Relaxed structures: SnSbAs2

The amount of Bi in SnSbAs2 was varied, by putting it in place of one Sn atom in cells of 28 and 16 atoms. In each cell the atoms and the lattice relaxed.

SnSbAs2 (R3m), relaxed in LDA (CP2K):
{"group": "R3m", "cell": {"a": 3.92, "c": 21.941}, "sites": [["As", "3a", 0, 0, 0.2433], ["As", "3a", 0, 0, 0.4094], ["Sb", "3a", 0, 0, 0.8122], ["Sn", "3a", 0, 0, 0.9785]]}

Bi substituting for Sn in SnSbAs2 (R3m), 14.3% Bi, relaxed in r2SCAN+rVV10 (our DFT code):
{"group": "R3", "cell": {"a": 10.435, "c": 23.49}, "sites": [["As", "3a", 0, 0, 0.2467], ["As", "3a", 0, 0, 0.4126], ["As", "9b", 0.0477, 0.8067, 0.912], ["As", "9b", 0.0487, 0.8064, 0.0807], ["As", "9b", 0.1422, 0.4281, 0.4124], ["As", "9b", 0.1429, 0.4279, 0.2473], ["Bi", "3a", 0, 0, 0.9753], ["Sb", "3a", 0, 0, 0.808], ["Sb", "9b", 0.0493, 0.8119, 0.4766], ["Sb", "9b", 0.1422, 0.4282, 0.8093], ["Sn", "9b", 0.048, 0.8103, 0.6414], ["Sn", "9b", 0.1439, 0.429, 0.9743]]}

Bi substituting for Sn in SnSbAs2 (R3m), 14.3% Bi, relaxed in rVV10 (our DFT code):
{"group": "R3", "cell": {"a": 10.707, "c": 23.94}, "sites": [["As", "3a", 0, 0, 0.5869], ["As", "3a", 0, 0, 0.7537], ["As", "9b", 0.0475, 0.2386, 0.2537], ["As", "9b", 0.0483, 0.2387, 0.4196], ["As", "9b", 0.1402, 0.7151, 0.5858], ["As", "9b", 0.1407, 0.7143, 0.7546], ["Bi", "3a", 0, 0, 0.0245], ["Sb", "3a", 0, 0, 0.1916], ["Sb", "9b", 0.0471, 0.2382, 0.8574], ["Sb", "9b", 0.1451, 0.7157, 0.1901], ["Sn", "9b", 0.0481, 0.2376, 0.6927], ["Sn", "9b", 0.1435, 0.7147, 0.0256]]}

Bi substituting for Sn in SnSbAs2 (R3m), 14.3% Bi, relaxed in LDA (CP2K):
{"group": "R3", "cell": {"a": 10.375, "c": 22.34}, "sites": [["As", "3a", 0, 0, 0.2435], ["As", "3a", 0, 0, 0.4101], ["As", "9b", 0.0483, 0.8061, 0.9096], ["As", "9b", 0.0487, 0.8057, 0.0785], ["As", "9b", 0.1419, 0.4277, 0.4097], ["As", "9b", 0.1422, 0.4275, 0.2448], ["Bi", "3a", 0, 0, 0.9781], ["Sb", "3a", 0, 0, 0.8093], ["Sb", "9b", 0.0499, 0.8127, 0.4788], ["Sb", "9b", 0.1419, 0.4282, 0.8114], ["Sn", "9b", 0.0477, 0.81, 0.6442], ["Sn", "9b", 0.1449, 0.43, 0.9773]]}

Bi substituting for Sn in SnSbAs2 (R3m), 25% Bi, relaxed in r2SCAN+rVV10 (our DFT code):
{"group": "R3m", "cell": {"a": 7.892, "c": 23.771}, "sites": [["As", "3a", 0, 0, 0.5873], ["As", "3a", 0, 0, 0.7532], ["As", "9b", 0.1692, 0.3383, 0.0869], ["As", "9b", 0.1692, 0.3383, 0.9192], ["Bi", "3a", 0, 0, 0.0248], ["Sb", "3a", 0, 0, 0.1892], ["Sb", "9b", 0.1669, 0.3337, 0.525], ["Sn", "9b", 0.1678, 0.3357, 0.3593]]}

Bi substituting for Sn in SnSbAs2 (R3m), 25% Bi, relaxed in rVV10 (our DFT code):
{"group": "R3m", "cell": {"a": 8.094, "c": 24.175}, "sites": [["As", "3a", 0, 0, 0.2467], ["As", "3a", 0, 0, 0.4133], ["As", "9b", 0.0042, 0.5021, 0.4141], ["As", "9b", 0.0049, 0.5025, 0.2462], ["Bi", "3a", 0, 0, 0.975], ["Sb", "3a", 0, 0, 0.8105], ["Sb", "9b", 0.0011, 0.5006, 0.8084], ["Sn", "9b", 0.0022, 0.5011, 0.9741]]}

Bi substituting for Sn in SnSbAs2 (R3m), 25% Bi, relaxed in LDA (CP2K):
{"group": "R3m", "cell": {"a": 7.825, "c": 22.835}, "sites": [["As", "3a", 0, 0, 0.589], ["As", "3a", 0, 0, 0.7545], ["As", "9b", 0.1695, 0.3389, 0.9214], ["As", "9b", 0.17, 0.3399, 0.0887], ["Bi", "3a", 0, 0, 0.0229], ["Sb", "3a", 0, 0, 0.1877], ["Sb", "9b", 0.1671, 0.3343, 0.5235], ["Sn", "9b", 0.1675, 0.3349, 0.357]]}
